Monoclinic MgPb2SnSe4 from first principles

MgPb2SnSe4 was built from MgPb2SnTe4 (P2/m) by replacing Te by S, then replacing S by Se.

r2SCAN: meta-GGA DFT (our DFT code), gave the structure
HSE06: hybrid DFT (our DFT code), relaxed for itself
PBEsol: plane-wave DFT (our DFT code), relaxed for itself
MACE-MPA-0: machine-learned potential, relaxed for itself

Computing times, on virtual CPUs of a shared AMD EPYC server
Method | k-points | One run
r2SCAN (our DFT code) | 4×7×4 | 77 s on 1 CPU
PBEsol (our DFT code) | 4×7×4 | 54 s on 1 CPU
SCAN (VASP) | 4×7×4 | not given
LC-ωPBE (our DFT code) | 2×4×2 | 85 s on 1 CPU
HSE06 (our DFT code) | 2×4×2 | 67 s on 1 CPU
MACE-MPA-0 | n/a | under 1 s on 1 CPU
One run is the wall time to compute the 8-atom cell from scratch, at fixed geometry with those k-points, plus any analysis of its bands, orbitals and charges, which differs between methods. Semilocal runs correct the energies, forces and stresses of LC-ωPBE (our DFT code) and HSE06 (our DFT code) for a coarse k-mesh, and a single run's time leaves them out.

Spin-orbit coupling is left out of the properties listed below, though the crystal holds Pb. The HSE06 k-mesh is coarse, which can put its gap about 0.1 eV off.

Property | r2SCAN | HSE06 | PBEsol | MACE-MPA-0
Band gap (eV) | 0.04 | 0.18 | 0.00 | n/a
Formation energy (eV/atom) | −0.765 | −0.710 | −0.663 | −0.668
Volume per atom (Å³) | 26.74 | 26.66 | 25.91 | 27.35
Bulk modulus (GPa) | n/a | n/a | 56 | 49
Shear modulus (GPa) | n/a | n/a | 29 | 20
Debye temperature from elasticity (K) | n/a | n/a | 229 | 194

LC-ωPBE typically makes a semiconductor's gap 4.5 eV too wide. The hybrid LC-ωPBE in our DFT code disagrees on the band gap, giving 3.76 eV.

At 0 K, r2SCAN finds no imaginary vibration at the zone centre.

The crystal is monoclinic (P2/m). Its primitive cell in extended XYZ format, in Å:
8
Lattice="7.3076 0 -0.0014 0 4.2133 0 -2.42 0 6.9486" pbc="T T T"
Mg -1.21 2.107 3.474
Sn 2.444 0 3.474
Se -0.073 0 5.034
Se 4.961 0 1.914
Se 1.131 2.107 1.86
Se 3.757 2.107 5.087
Pb 0 0 0
Pb 3.654 2.107 -0.001

Mg has 6 Se at 2.84 to 2.86 Å; Sn has 6 Se at 2.96 Å; Pb has 6 Se at 3.03 to 3.13 Å.